Relaxed structures: LaHg

Films of LaHg with (110) faces were cut to different thicknesses. Each has the bulk's composition, and bare surfaces. The in-plane lattice was held at the bulk's, and all atoms relaxed.

LaHg (Pm-3m), relaxed in PBEsol (SIESTA):
{"group": "Pm-3m", "cell": {"a": 3.81}, "sites": [["Hg", "1b", 0.5, 0.5, 0.5], ["La", "1a", 0, 0, 0]]}

The (110) surface of LaHg (Pm-3m), 5.5 Å film, relaxed in PBE (VASP):
4
Lattice="3.9163 0 0 0 5.5385 0 0 0 15.7693" pbc="T T F"
La 0 2.769 6.454
Hg 1.958 0 6.73
Hg 1.958 2.769 9.039
La 0 0 9.315

The (110) surface of LaHg (Pm-3m), 5.5 Å film, relaxed in PBEsol (SIESTA):
4
Lattice="3.8099 0 0 0 5.388 0 0 0 15.7693" pbc="T T F"
La 0 2.694 6.417
Hg 1.905 0 6.813
Hg 1.905 2.694 8.956
La 0 0 9.352

The (110) surface of LaHg (Pm-3m), 8.3 Å film, relaxed in PBE (VASP):
6
Lattice="3.9163 0 0 0 5.5385 0 0 0 18.5386" pbc="T T F"
Hg 1.958 0 6.59
La 0 2.769 6.598
La 0 0 9.269
Hg 1.958 2.769 9.269
Hg 1.958 0 11.948
La 0 2.769 11.94

The (110) surface of LaHg (Pm-3m), 8.3 Å film, relaxed in PBEsol (SIESTA):
6
Lattice="3.8099 0 0 0 5.388 0 0 0 18.5386" pbc="T T F"
La 0 2.694 6.642
Hg 1.905 0 6.668
La 0 0 9.269
Hg 1.905 2.694 9.269
Hg 1.905 0 11.87
La 0 2.694 11.896

The (110) surface of LaHg (Pm-3m), 11.1 Å film, relaxed in PBE (VASP):
8
Lattice="3.9163 0 0 0 5.5385 0 0 0 21.3078" pbc="T T F"
La 0 2.769 6.528
Hg 1.958 0 6.666
Hg 1.958 2.769 9.12
La 0 0 9.403
La 0 2.769 11.905
Hg 1.958 0 12.188
Hg 1.958 2.769 14.641
La 0 0 14.78

The (110) surface of LaHg (Pm-3m), 11.1 Å film, relaxed in PBEsol (SIESTA):
8
Lattice="3.8099 0 0 0 5.388 0 0 0 21.3078" pbc="T T F"
La 0 2.694 6.529
Hg 1.905 0 6.866
Hg 1.905 2.694 9.069
La 0 0 9.51
La 0 2.694 11.798
Hg 1.905 0 12.239
Hg 1.905 2.694 14.442
La 0 0 14.779

The (110) surface of LaHg (Pm-3m), 13.8 Å film, relaxed in PBE (VASP):
10
Lattice="3.9163 0 0 0 5.5385 0 0 0 24.0771" pbc="T T F"
Hg 1.958 0 6.618
La 0 2.769 6.584
Hg 1.958 2.769 9.197
La 0 0 9.329
Hg 1.958 0 12.039
La 0 2.769 12.039
La 0 0 14.748
Hg 1.958 2.769 14.881
Hg 1.958 0 17.46
La 0 2.769 17.494

The (110) surface of LaHg (Pm-3m), 13.8 Å film, relaxed in PBEsol (SIESTA):
10
Lattice="3.8099 0 0 0 5.388 0 0 0 24.0771" pbc="T T F"
La 0 2.694 6.669
Hg 1.905 0 6.805
Hg 1.905 2.694 9.265
La 0 0 9.419
Hg 1.905 0 12.039
La 0 2.694 12.039
La 0 0 14.658
Hg 1.905 2.694 14.812
Hg 1.905 0 17.272
La 0 2.694 17.408
